Relaxed structures: InCuS

In InCuS, every Cu atom was replaced by Li, Na or Au. Each began in the structure of InCuS, and the atoms and the lattice relaxed within its symmetry.

InCuS (Pma2), unstable to distortion according to a learned potential, relaxed in rVV10 (our DFT code):
{"group": "Pma2", "cell": {"a": 7.068, "b": 4.178, "c": 9.928}, "sites": [["Cu", "2a", 0, 0, 0.0576], ["Cu", "2c", 0.25, 0.6413, 0.1948], ["In", "2a", 0, 0, 0.5496], ["In", "2c", 0.25, 0.4267, 0.7566], ["S", "2c", 0.25, 0.2917, 0.0299], ["S", "2c", 0.25, 0.6735, 0.4116]]}

InCuS (Pma2), unstable to distortion according to a learned potential, relaxed in r2SCAN+rVV10 (VASP) (doubtful: it relaxed to a cell whose proportions differ from the given one's by over 8%):
{"group": "Pma2", "cell": {"a": 6.742, "b": 4.303, "c": 9.282}, "sites": [["Cu", "2a", 0, 0, 0.0449], ["Cu", "2c", 0.25, 0.6682, 0.1875], ["In", "2a", 0, 0, 0.5771], ["In", "2c", 0.25, 0.4504, 0.7488], ["S", "2c", 0.25, 0.3039, 0.0261], ["S", "2c", 0.25, 0.7299, 0.4155]]}

InAuS (Pma2), unstable to distortion according to a learned potential, relaxed in r2SCAN+rVV10 (VASP) (doubtful: it relaxed to a cell whose proportions differ from the given one's by over 8%):
{"group": "Pma2", "cell": {"a": 6.756, "b": 4.666, "c": 9.582}, "sites": [["Au", "2a", 0, 0, 0.0175], ["Au", "2c", 0.25, 0.6056, 0.2091], ["In", "2a", 0, 0, 0.5929], ["In", "2c", 0.25, 0.4633, 0.7367], ["S", "2c", 0.25, 0.3325, 0.0071], ["S", "2c", 0.25, 0.7436, 0.4366]]}
